Relaxed structures: IrRh

In IrRh, every Rh atom was replaced by Ni, Ru or Pt. Each began in the structure of IrRh, and the atoms and the lattice relaxed within its symmetry.

IrRh (R-3m), relaxed in SCAN (VASP):
{"group": "R-3m", "cell": {"a": 2.669, "c": 13.132}, "sites": [["Ir", "3b", 0, 0, 0.5], ["Rh", "3a", 0, 0, 0]]}

IrNi (R-3m), relaxed in SCAN (VASP):
{"group": "R-3m", "cell": {"a": 2.616, "c": 12.263}, "sites": [["Ir", "3b", 0, 0, 0.5], ["Ni", "3a", 0, 0, 0]]}

IrRu (R-3m), relaxed in SCAN (VASP):
{"group": "R-3m", "cell": {"a": 2.66, "c": 13.07}, "sites": [["Ir", "3b", 0, 0, 0.5], ["Ru", "3a", 0, 0, 0]]}

IrPt (R-3m), held on the lattice of IrRh, relaxed in SCAN (VASP):
{"group": "R-3m", "cell": {"a": 2.669, "c": 13.132}, "sites": [["Ir", "3b", 0, 0, 0.5], ["Pt", "3a", 0, 0, 0]]}
